Relaxed structures: MgTe

In MgTe, one Mg atom in 18 was replaced by Rh or Hf. All runs used one cell of 36 atoms, in which the atoms and the lattice relaxed.

Rh substituting for Mg in MgTe (P63mc), 1 in 18, spin-polarized, relaxed in HSE06:
{"group": "R3m", "cell": {"a": 13.695, "c": 22.294}, "sites": [["Mg", "3a", 0, 0, 0.1127], ["Mg", "3a", 0, 0, 0.4453], ["Mg", "9b", 0.1103, 0.2206, 0.9445], ["Mg", "9b", 0.1107, 0.2215, 0.6135], ["Mg", "9b", 0.111, 0.5555, 0.9453], ["Mg", "18c", 0.0017, 0.3342, 0.4454], ["Rh", "3a", 0, 0, 0.7786], ["Te", "3a", 0, 0, 0.3199], ["Te", "3a", 0, 0, 0.6577], ["Te", "3a", 0, 0, 0.9874], ["Te", "9b", 0.1073, 0.2146, 0.8183], ["Te", "9b", 0.1105, 0.5552, 0.8198], ["Te", "9b", 0.1108, 0.2216, 0.4876], ["Te", "18c", 0.0001, 0.3341, 0.6531]]}

Rh substituting for Mg in MgTe (P63mc), 1 in 18, spin-polarized, relaxed in PBEsol:
{"group": "R3m", "cell": {"a": 13.632, "c": 22.17}, "sites": [["Mg", "3a", 0, 0, 0.4464], ["Mg", "3a", 0, 0, 0.7785], ["Mg", "9b", 0.1099, 0.2199, 0.2773], ["Mg", "9b", 0.1104, 0.2209, 0.9473], ["Mg", "9b", 0.1108, 0.5554, 0.2787], ["Mg", "18c", 0.0023, 0.3349, 0.7788], ["Rh", "3a", 0, 0, 0.1119], ["Te", "3a", 0, 0, 0.321], ["Te", "3a", 0, 0, 0.653], ["Te", "3a", 0, 0, 0.9934], ["Te", "9b", 0.1052, 0.2103, 0.1506], ["Te", "9b", 0.1101, 0.5551, 0.1531], ["Te", "9b", 0.1107, 0.2214, 0.8213], ["Te", "18c", 0.0003, 0.3345, 0.9863]]}

Rh substituting for Mg in MgTe (P63mc), 1 in 18, spin-polarized, relaxed in r2SCAN:
{"group": "R3m", "cell": {"a": 13.692, "c": 22.323}, "sites": [["Mg", "3a", 0, 0, 0.4459], ["Mg", "3a", 0, 0, 0.7787], ["Mg", "9b", 0.1103, 0.2205, 0.2777], ["Mg", "9b", 0.1107, 0.2214, 0.9468], ["Mg", "9b", 0.111, 0.5555, 0.2786], ["Mg", "18c", 0.0018, 0.3343, 0.7787], ["Rh", "3a", 0, 0, 0.1118], ["Te", "3a", 0, 0, 0.3208], ["Te", "3a", 0, 0, 0.6533], ["Te", "3a", 0, 0, 0.9913], ["Te", "9b", 0.107, 0.2141, 0.1516], ["Te", "9b", 0.1105, 0.5552, 0.1532], ["Te", "9b", 0.1108, 0.2216, 0.8211], ["Te", "18c", 0.0001, 0.3341, 0.9865]]}

Rh substituting for Mg in MgTe (P63mc), 1 in 18, spin-polarized, relaxed in r2SCAN+D3(BJ):
{"group": "R3m", "cell": {"a": 13.607, "c": 22.195}, "sites": [["Mg", "3a", 0, 0, 0.1125], ["Mg", "3a", 0, 0, 0.4453], ["Mg", "9b", 0.1103, 0.2206, 0.9444], ["Mg", "9b", 0.1107, 0.2215, 0.6134], ["Mg", "9b", 0.111, 0.5555, 0.9452], ["Mg", "18c", 0.0017, 0.3343, 0.4453], ["Rh", "3a", 0, 0, 0.7785], ["Te", "3a", 0, 0, 0.32], ["Te", "3a", 0, 0, 0.6579], ["Te", "3a", 0, 0, 0.9874], ["Te", "9b", 0.1072, 0.2143, 0.8183], ["Te", "9b", 0.1105, 0.5552, 0.8199], ["Te", "9b", 0.1108, 0.2216, 0.4878], ["Te", "18c", 0.0001, 0.3342, 0.6532]]}

Hf substituting for Mg in MgTe (P63mc), 1 in 18, spin-polarized, relaxed in HSE06:
{"group": "R3m", "cell": {"a": 13.766, "c": 22.354}, "sites": [["Hf", "3a", 0, 0, 0.1136], ["Mg", "3a", 0, 0, 0.4448], ["Mg", "3a", 0, 0, 0.7789], ["Mg", "9b", 0.1099, 0.5549, 0.9465], ["Mg", "9b", 0.1106, 0.5553, 0.6119], ["Mg", "9b", 0.111, 0.222, 0.6121], ["Mg", "18c", 0.0016, 0.3338, 0.4454], ["Te", "3a", 0, 0, 0.3191], ["Te", "3a", 0, 0, 0.6533], ["Te", "3a", 0, 0, 0.9851], ["Te", "9b", 0.1065, 0.5532, 0.8209], ["Te", "9b", 0.1108, 0.2216, 0.4866], ["Te", "9b", 0.1111, 0.2221, 0.8197], ["Te", "18c", 0.0007, 0.3336, 0.6533]]}

Hf substituting for Mg in MgTe (P63mc), 1 in 18, spin-polarized, relaxed in PBEsol:
{"group": "R3m", "cell": {"a": 13.731, "c": 22.246}, "sites": [["Hf", "3a", 0, 0, 0.7829], ["Mg", "3a", 0, 0, 0.1105], ["Mg", "3a", 0, 0, 0.4453], ["Mg", "9b", 0.1097, 0.5549, 0.6133], ["Mg", "9b", 0.1108, 0.2216, 0.2782], ["Mg", "9b", 0.111, 0.5555, 0.2796], ["Mg", "18c", 0.0029, 0.3351, 0.1117], ["Te", "3a", 0, 0, 0.3196], ["Te", "3a", 0, 0, 0.6562], ["Te", "3a", 0, 0, 0.9846], ["Te", "9b", 0.1083, 0.5542, 0.4867], ["Te", "9b", 0.1106, 0.2213, 0.4873], ["Te", "9b", 0.1106, 0.2213, 0.1525], ["Te", "18c", 0, 0.3342, 0.9863]]}

Hf substituting for Mg in MgTe (P63mc), 1 in 18, spin-polarized, relaxed in r2SCAN:
{"group": "R3m", "cell": {"a": 13.766, "c": 22.389}, "sites": [["Hf", "3a", 0, 0, 0.1138], ["Mg", "3a", 0, 0, 0.4446], ["Mg", "3a", 0, 0, 0.7789], ["Mg", "9b", 0.1098, 0.5549, 0.9464], ["Mg", "9b", 0.1105, 0.5553, 0.6119], ["Mg", "9b", 0.111, 0.2219, 0.612], ["Mg", "18c", 0.0018, 0.3339, 0.4453], ["Te", "3a", 0, 0, 0.319], ["Te", "3a", 0, 0, 0.6534], ["Te", "3a", 0, 0, 0.9855], ["Te", "9b", 0.1066, 0.5533, 0.8208], ["Te", "9b", 0.1108, 0.2215, 0.4866], ["Te", "9b", 0.111, 0.2221, 0.8199], ["Te", "18c", 0.0007, 0.3335, 0.6534]]}

Hf substituting for Mg in MgTe (P63mc), 1 in 18, spin-polarized, relaxed in r2SCAN+D3(BJ):
{"group": "R3m", "cell": {"a": 13.681, "c": 22.247}, "sites": [["Hf", "3a", 0, 0, 0.1139], ["Mg", "3a", 0, 0, 0.4446], ["Mg", "3a", 0, 0, 0.7788], ["Mg", "9b", 0.1098, 0.5549, 0.9465], ["Mg", "9b", 0.1107, 0.5553, 0.6119], ["Mg", "9b", 0.111, 0.222, 0.612], ["Mg", "18c", 0.0018, 0.3339, 0.4453], ["Te", "3a", 0, 0, 0.319], ["Te", "3a", 0, 0, 0.6533], ["Te", "3a", 0, 0, 0.9854], ["Te", "9b", 0.1061, 0.5531, 0.8209], ["Te", "9b", 0.1108, 0.2215, 0.4866], ["Te", "9b", 0.111, 0.2221, 0.8199], ["Te", "18c", 0.0007, 0.3336, 0.6534]]}
